Relaxed structures: SnGe4Si7

In SnGe4Si7, every Sn atom was replaced by C or Pb. Each began in the structure of SnGe4Si7, and the atoms and the lattice relaxed within its symmetry.

SnGe4Si7 (Cm), relaxed in r2SCAN (our DFT code):
{"group": "Cm", "cell": {"a": 14.73, "b": 3.946, "c": 9.462, "beta": 106.06}, "sites": [["Ge", "2a", 0.0876, 0, 0.2417], ["Ge", "2a", 0.1234, 0.5, 0.7041], ["Ge", "2a", 0.1993, 0.5, 0.9705], ["Ge", "2a", 0.3025, 0, 0.0341], ["Si", "2a", 0.0296, 0, 0.6318], ["Si", "2a", 0.0737, 0.5, 0.0915], ["Si", "2a", 0.2444, 0, 0.4035], ["Si", "2a", 0.3718, 0, 0.2968], ["Si", "2a", 0.4178, 0.5, 0.7687], ["Si", "2a", 0.4276, 0, 0.9115], ["Si", "2a", 0.4647, 0.5, 0.3711], ["Sn", "2a", 0.2578, 0.5, 0.5748]]}

SnGe4Si7 (Cm), relaxed in PBEsol (our DFT code):
{"group": "Cm", "cell": {"a": 14.694, "b": 3.94, "c": 9.443, "beta": 106.02}, "sites": [["Ge", "2a", 0.0874, 0, 0.242], ["Ge", "2a", 0.1232, 0.5, 0.7042], ["Ge", "2a", 0.1993, 0.5, 0.9709], ["Ge", "2a", 0.3026, 0, 0.0338], ["Si", "2a", 0.0294, 0, 0.6314], ["Si", "2a", 0.0734, 0.5, 0.0918], ["Si", "2a", 0.2446, 0, 0.4031], ["Si", "2a", 0.3721, 0, 0.2966], ["Si", "2a", 0.4179, 0.5, 0.7689], ["Si", "2a", 0.4276, 0, 0.9112], ["Si", "2a", 0.4646, 0.5, 0.3713], ["Sn", "2a", 0.2579, 0.5, 0.5748]]}

SnGe4Si7 (Cm), relaxed in LDA (CP2K):
{"group": "Cm", "cell": {"a": 14.544, "b": 3.898, "c": 9.342, "beta": 106.07}, "sites": [["Ge", "2a", 0.0877, 0, 0.2417], ["Ge", "2a", 0.124, 0.5, 0.7043], ["Ge", "2a", 0.1995, 0.5, 0.9704], ["Ge", "2a", 0.302, 0, 0.0338], ["Si", "2a", 0.03, 0, 0.6317], ["Si", "2a", 0.0738, 0.5, 0.0915], ["Si", "2a", 0.2444, 0, 0.4047], ["Si", "2a", 0.3717, 0, 0.2967], ["Si", "2a", 0.4174, 0.5, 0.7681], ["Si", "2a", 0.4272, 0, 0.9114], ["Si", "2a", 0.4648, 0.5, 0.3709], ["Sn", "2a", 0.2577, 0.5, 0.5749]]}

CGe4Si7 (Cm), relaxed in PBEsol (our DFT code):
{"group": "Cm", "cell": {"a": 14.011, "b": 3.743, "c": 9.014, "beta": 106.27}, "sites": [["C", "2a", 0.2609, 0.5, 0.576], ["Ge", "2a", 0.0946, 0, 0.2506], ["Ge", "2a", 0.1463, 0.5, 0.6813], ["Ge", "2a", 0.2002, 0.5, 0.9586], ["Ge", "2a", 0.3038, 0, 0.0464], ["Si", "2a", 0.0353, 0, 0.6289], ["Si", "2a", 0.0735, 0.5, 0.0819], ["Si", "2a", 0.2481, 0, 0.4633], ["Si", "2a", 0.3647, 0, 0.3182], ["Si", "2a", 0.3913, 0.5, 0.7306], ["Si", "2a", 0.4178, 0, 0.8956], ["Si", "2a", 0.4635, 0.5, 0.3685]]}

CGe4Si7 (Cm), relaxed in LDA (CP2K):
{"group": "Cm", "cell": {"a": 13.887, "b": 3.703, "c": 8.928, "beta": 106.26}, "sites": [["C", "2a", 0.2608, 0.5, 0.5771], ["Ge", "2a", 0.0941, 0, 0.2502], ["Ge", "2a", 0.1461, 0.5, 0.6829], ["Ge", "2a", 0.2007, 0.5, 0.9589], ["Ge", "2a", 0.3028, 0, 0.0453], ["Si", "2a", 0.0356, 0, 0.629], ["Si", "2a", 0.074, 0.5, 0.082], ["Si", "2a", 0.2478, 0, 0.4615], ["Si", "2a", 0.3648, 0, 0.3167], ["Si", "2a", 0.3916, 0.5, 0.7313], ["Si", "2a", 0.4178, 0, 0.8965], ["Si", "2a", 0.4638, 0.5, 0.3687]]}

PbGe4Si7 (Cm), relaxed in PBEsol (our DFT code):
{"group": "Cm", "cell": {"a": 14.75, "b": 3.951, "c": 9.502, "beta": 106.05}, "sites": [["Ge", "2a", 0.0872, 0, 0.2415], ["Ge", "2a", 0.1208, 0.5, 0.7073], ["Ge", "2a", 0.1991, 0.5, 0.9723], ["Ge", "2a", 0.3027, 0, 0.0328], ["Pb", "2a", 0.2575, 0.5, 0.5756], ["Si", "2a", 0.0284, 0, 0.6312], ["Si", "2a", 0.0731, 0.5, 0.0925], ["Si", "2a", 0.2448, 0, 0.397], ["Si", "2a", 0.3729, 0, 0.2944], ["Si", "2a", 0.4202, 0.5, 0.7723], ["Si", "2a", 0.4283, 0, 0.9122], ["Si", "2a", 0.4649, 0.5, 0.3711]]}

PbGe4Si7 (Cm), relaxed in LDA (CP2K):
{"group": "Cm", "cell": {"a": 14.584, "b": 3.91, "c": 9.381, "beta": 106.09}, "sites": [["Ge", "2a", 0.0876, 0, 0.2412], ["Ge", "2a", 0.1222, 0.5, 0.7064], ["Ge", "2a", 0.1994, 0.5, 0.9712], ["Ge", "2a", 0.3021, 0, 0.0331], ["Pb", "2a", 0.2572, 0.5, 0.5753], ["Si", "2a", 0.0293, 0, 0.6317], ["Si", "2a", 0.0736, 0.5, 0.092], ["Si", "2a", 0.2444, 0, 0.4004], ["Si", "2a", 0.3722, 0, 0.2953], ["Si", "2a", 0.419, 0.5, 0.7706], ["Si", "2a", 0.4277, 0, 0.9121], ["Si", "2a", 0.4651, 0.5, 0.3707]]}
